Relaxed structures: MnFe3

In MnFe3, every Mn atom was replaced by Ti, Cr, Co or Pt. Each began in the structure of MnFe3, and the atoms and the lattice relaxed within its symmetry.

CrFe3 (P4/mmm), spin-polarized, relaxed in PBE (Quantum ESPRESSO) (doubtful):
{"group": "P4/mmm", "cell": {"a": 3.943, "c": 2.946}, "sites": [["Cr", "1c", 0.5, 0.5, 0], ["Fe", "1a", 0, 0, 0], ["Fe", "2e", 0, 0.5, 0.5]]}

CoFe3 (P4/mmm), spin-polarized, relaxed in PBE (Quantum ESPRESSO):
{"group": "P4/mmm", "cell": {"a": 4.032, "c": 2.84}, "sites": [["Co", "1c", 0.5, 0.5, 0], ["Fe", "1a", 0, 0, 0], ["Fe", "2e", 0, 0.5, 0.5]]}

PtFe3 (Pm-3m), spin-polarized, relaxed in PBE (Quantum ESPRESSO):
{"group": "Pm-3m", "cell": {"a": 3.734}, "sites": [["Fe", "3d", 0, 0, 0.5], ["Pt", "1b", 0.5, 0.5, 0.5]]}

PtFe3 (P4/mmm), held on the lattice of MnFe3, spin-polarized, relaxed in PBE (Quantum ESPRESSO):
{"group": "P4/mmm", "cell": {"a": 4.008, "c": 2.796}, "sites": [["Fe", "1a", 0, 0, 0], ["Fe", "2e", 0, 0.5, 0.5], ["Pt", "1c", 0.5, 0.5, 0]]}
